Tetragonal BaEu2Zr2S7 from first principles

The starting structure is that of Ba3Zr2S7 (I4/mmm), with the Ba on one of its sites replaced by Eu.

VASP relaxed the atoms and the lattice in PBE+U, with PBE PAW potentials (S, Zr_sv, Ba_sv_GW, Eu), a 520 eV cutoff, Gaussian smearing of 0.05 eV, U = 6 eV on Eu f and 5×5×5 k-points along the computed cell's own vectors. The spins are collinear and spin–orbit coupling is left out, so no moment has an orbital part. An atom's moment is the part within a sphere round it, so the atoms' moments needn't add up to the cell's. In a test, a search of spin orders like the one below ended with antiparallel spins for three in four known antiferromagnets, and with parallel ones for seven in eight ferromagnets.

Computing times, on virtual CPUs of a shared Intel Xeon server
Method | k-points | Work | Runs | Total CPU time
PBE+U (VASP) | 5×5×5 | 1 cell of 12 atoms, relaxed | 7 | 9.5 h
A total includes any relaxation, mostly from another method's geometry, and further runs for band edges, spin states, other properties or references, whose cells and meshes can differ.

A machine-learned potential finds that the relaxed structure, once disturbed, distorts and gains about 51 meV per atom or more. The PBE+U formation energy is against the pure elements, each relaxed by the same method. It includes the fitted corrections of Wang et al. (2021) that the Materials Project uses: −0.503 eV for each S. In a test on known compounds, such values lay typically 0.05 eV per atom from measured enthalpies, and over 0.18 in one case of ten. It doesn't show whether the crystal is stable against other compounds.

The crystal is tetragonal (I4/mmm). Its 12-atom cell in POSCAR format:
BaEu2Zr2S7
1.0
0 -5.0032 0
-5.0032 0 0
2.5016 -2.5016 -12.4045
S Zr Ba Eu
7 2 1 2
Direct
0.6007 0.8993 0.7986
0.1007 0.3993 0.7986
0.5 0.5 0
0.2951 0.7049 0.4098
0.3993 0.1007 0.2014
0.8993 0.6007 0.2014
0.7049 0.2951 0.5902
0.3949 0.6051 0.2102
0.6051 0.3949 0.7898
0 0 0
0.1794 0.8206 0.6411
0.8206 0.1794 0.3589

Spin moments in μB, in the same order of atoms:
PBE+U: −0.01 −0.01 0.00 −0.02 −0.01 −0.01 −0.02 0.00 0.00 0.00 6.73 6.73

Net spin moment of the 12-atom cell: PBE+U gives 14.00 μB
Formation energy: PBE+U gives −2.094 eV/atom
Volume: PBE+U gives 25.88 Å³ per atom

In PBE+U the state given has parallel spins, and a gap at the computed k-points. Its spins started with sizes of 7 μB on Eu. The crystal was first relaxed from a start with parallel spins, and two other patterns of signs were then tried at that geometry. The first state is the one given. The nearest other had antiparallel spins that cancel, and lay within 1 meV per atom of Eu of it, above or below. So small a difference leaves the true order open. The relaxation kept the symmetry of the atoms and their starting spins. Any distortions of under 0.02 Å were then averaged out.